Relaxed structures: BaFe4O7

A uniaxial stress strained BaFe4O7 along [1-100]. Positive strain is tensile. The atoms and the rest of the lattice relaxed, so that the only stress is the imposed one.

BaFe4O7 (P63/m), spin-polarized, not the ground state, relaxed in HSE06:
{"group": "P6_3/m", "cell": {"a": 5.19, "c": 13.833}, "sites": [["Ba", "2c", "1/3", "2/3", 0.25], ["Fe", "4e", 0, 0, 0.1148], ["Fe", "4f", "1/3", "2/3", 0.5085], ["O", "2a", 0, 0, 0.25], ["O", "12i", 0.0096, 0.3576, 0.0823]]}

BaFe4O7 (P63/m), spin-polarized, not the ground state, relaxed in PBEsol (doubtful):
{"group": "P6_3/m", "cell": {"a": 4.953, "c": 13.721}, "sites": [["Ba", "2c", "1/3", "2/3", 0.25], ["Fe", "4e", 0, 0, 0.1123], ["Fe", "4f", "1/3", "2/3", 0.5023], ["O", "2a", 0, 0, 0.25], ["O", "12i", 0.0057, 0.3677, 0.0774]]}

BaFe4O7 (P63/m), +0.75% uniaxial strain along [1-100], spin-polarized, not the ground state, relaxed in HSE06:
{"group": "P2_1/m", "cell": {"a": 5.171, "b": 13.814, "c": 5.214, "beta": 119.71}, "sites": [["Ba", "2e", 0.3302, 0.25, 0.6639], ["Fe", "4f", 0.0021, 0.6147, 0], ["Fe", "4f", 0.3339, 0.5087, 0.6671], ["O", "2e", 0.0037, 0.75, 0.0016], ["O", "4f", 0.0098, 0.0824, 0.3576], ["O", "4f", 0.3471, 0.0821, 0.9904], ["O", "4f", 0.3575, 0.5823, 0.3481]]}

BaFe4O7 (P63/m), +0.75% uniaxial strain along [1-100], spin-polarized, not the ground state, relaxed in PBEsol (doubtful):
{"group": "P2_1/m", "cell": {"a": 4.933, "b": 13.698, "c": 4.976, "beta": 119.71}, "sites": [["Ba", "2e", 0.3332, 0.75, 0.6645], ["Fe", "4f", 0.0011, 0.6121, 0.0006], ["Fe", "4f", 0.333, 0.0024, 0.6662], ["O", "2e", 0.0016, 0.75, 0.9992], ["O", "4f", 0.0047, 0.5774, 0.6383], ["O", "4f", 0.3612, 0.5775, 0.368], ["O", "4f", 0.3684, 0.0772, 0.0058]]}

BaFe4O7 (P63/m), +0.75% uniaxial strain along [1-100], spin-polarized, not the ground state, relaxed in r2SCAN:
{"group": "P2_1/m", "cell": {"a": 5.176, "b": 13.81, "c": 5.22, "beta": 119.71}, "sites": [["Ba", "2e", 0.3301, 0.25, 0.6641], ["Fe", "4f", 0.0021, 0.6142, 0.9998], ["Fe", "4f", 0.334, 0.5096, 0.6671], ["O", "2e", 0.0034, 0.75, 0.0011], ["O", "4f", 0.01, 0.0828, 0.3587], ["O", "4f", 0.3483, 0.0825, 0.9904], ["O", "4f", 0.3585, 0.5828, 0.3492]]}

BaFe4O7 (P63/m), +1.5% uniaxial strain along [1-100], spin-polarized, not the ground state, relaxed in HSE06:
{"group": "P2_1/m", "cell": {"a": 5.153, "b": 13.794, "c": 5.239, "beta": 119.44}, "sites": [["Ba", "2e", 0.3272, 0.25, 0.6615], ["Fe", "4f", 0.0041, 0.6145, 0.9999], ["Fe", "4f", 0.3344, 0.5088, 0.6674], ["O", "2e", 0.0071, 0.75, 0.0031], ["O", "4f", 0.01, 0.0824, 0.3576], ["O", "4f", 0.3463, 0.0818, 0.9903], ["O", "4f", 0.3575, 0.5823, 0.3482]]}

BaFe4O7 (P63/m), +1.5% uniaxial strain along [1-100], spin-polarized, not the ground state, relaxed in PBEsol (doubtful):
{"group": "P2_1/m", "cell": {"a": 4.913, "b": 13.675, "c": 4.999, "beta": 119.43}, "sites": [["Ba", "2e", 0.3331, 0.75, 0.6625], ["Fe", "4f", 0.0021, 0.612, 0.0011], ["Fe", "4f", 0.3328, 0.0024, 0.6657], ["O", "2e", 0.0032, 0.75, 0.9982], ["O", "4f", 0.0037, 0.5774, 0.6386], ["O", "4f", 0.3603, 0.5776, 0.3682], ["O", "4f", 0.3691, 0.077, 0.006]]}

BaFe4O7 (P63/m), +1.5% uniaxial strain along [1-100], spin-polarized, not the ground state, relaxed in r2SCAN:
{"group": "P2_1/m", "cell": {"a": 5.157, "b": 13.79, "c": 5.244, "beta": 119.43}, "sites": [["Ba", "2e", 0.327, 0.25, 0.6617], ["Fe", "4f", 0.0042, 0.614, 0.9999], ["Fe", "4f", 0.3347, 0.5098, 0.6675], ["O", "2e", 0.0072, 0.75, 0.0026], ["O", "4f", 0.0101, 0.0828, 0.3586], ["O", "4f", 0.3475, 0.0824, 0.9904], ["O", "4f", 0.3585, 0.5828, 0.3494]]}

BaFe4O7 (P63/m), +2.25% uniaxial strain along [1-100], spin-polarized, not the ground state, relaxed in HSE06:
{"group": "P2_1/m", "cell": {"a": 5.134, "b": 13.775, "c": 5.264, "beta": 119.17}, "sites": [["Ba", "2e", 0.3243, 0.25, 0.6593], ["Fe", "4f", 0.0062, 0.6144, 0.9998], ["Fe", "4f", 0.335, 0.5089, 0.6678], ["O", "2e", 0.0107, 0.75, 0.0046], ["O", "4f", 0.0101, 0.0825, 0.3575], ["O", "4f", 0.3454, 0.0816, 0.9904], ["O", "4f", 0.3575, 0.5823, 0.3484]]}

BaFe4O7 (P63/m), +2.25% uniaxial strain along [1-100], spin-polarized, not the ground state, relaxed in PBEsol (doubtful):
{"group": "P2_1/m", "cell": {"a": 4.893, "b": 13.65, "c": 5.021, "beta": 119.13}, "sites": [["Ba", "2e", 0.3331, 0.75, 0.6608], ["Fe", "4f", 0.0031, 0.6118, 0.0017], ["Fe", "4f", 0.3325, 0.0024, 0.6653], ["O", "2e", 0.005, 0.75, 0.9972], ["O", "4f", 0.0029, 0.5774, 0.6392], ["O", "4f", 0.3595, 0.5777, 0.3683], ["O", "4f", 0.3699, 0.0769, 0.0061]]}

BaFe4O7 (P63/m), +2.25% uniaxial strain along [1-100], spin-polarized, not the ground state, relaxed in r2SCAN:
{"group": "P2_1/m", "cell": {"a": 5.138, "b": 13.769, "c": 5.269, "beta": 119.15}, "sites": [["Ba", "2e", 0.3239, 0.25, 0.6592], ["Fe", "4f", 0.0064, 0.6139, 0.9999], ["Fe", "4f", 0.3353, 0.5099, 0.668], ["O", "2e", 0.0103, 0.75, 0.0038], ["O", "4f", 0.0103, 0.0829, 0.3586], ["O", "4f", 0.3465, 0.0821, 0.9903], ["O", "4f", 0.3584, 0.5829, 0.3498]]}

BaFe4O7 (P63/m), +2.25% uniaxial strain along [1-100], other dimensions held, spin-polarized, not the ground state, relaxed in HSE06:
{"group": "P2_1/m", "cell": {"a": 5.191, "b": 13.831, "c": 5.279, "beta": 119.45}, "sites": [["Ba", "2e", 0.3273, 0.25, 0.6617], ["Fe", "4f", 0.0041, 0.6144, 0.9998], ["Fe", "4f", 0.3345, 0.509, 0.6674], ["O", "2e", 0.0071, 0.75, 0.0032], ["O", "4f", 0.0095, 0.082, 0.3561], ["O", "4f", 0.3448, 0.0813, 0.9905], ["O", "4f", 0.3564, 0.5817, 0.3469]]}

BaFe4O7 (P63/m), +2.25% uniaxial strain along [1-100], other dimensions held, spin-polarized, not the ground state, relaxed in PBEsol (doubtful):
{"group": "P2_1/m", "cell": {"a": 4.954, "b": 13.72, "c": 5.037, "beta": 119.45}, "sites": [["Ba", "2e", 0.3299, 0.25, 0.663], ["Fe", "4f", 0.001, 0.6118, 0.9989], ["Fe", "4f", 0.3329, 0.5025, 0.6656], ["O", "2e", 0.0048, 0.75, 0.0021], ["O", "4f", 0.0081, 0.077, 0.3673], ["O", "4f", 0.3615, 0.0763, 0.9935], ["O", "4f", 0.3645, 0.5768, 0.3599]]}

BaFe4O7 (P63/m), +2.25% uniaxial strain along [1-100], other dimensions held, spin-polarized, not the ground state, relaxed in r2SCAN:
{"group": "P2_1/m", "cell": {"a": 5.196, "b": 13.83, "c": 5.284, "beta": 119.45}, "sites": [["Ba", "2e", 0.3275, 0.25, 0.6621], ["Fe", "4f", 0.0041, 0.6139, 0.9999], ["Fe", "4f", 0.3345, 0.5099, 0.6675], ["O", "2e", 0.0072, 0.75, 0.0033], ["O", "4f", 0.0099, 0.0824, 0.3572], ["O", "4f", 0.3457, 0.0816, 0.9901], ["O", "4f", 0.3574, 0.5821, 0.3478]]}
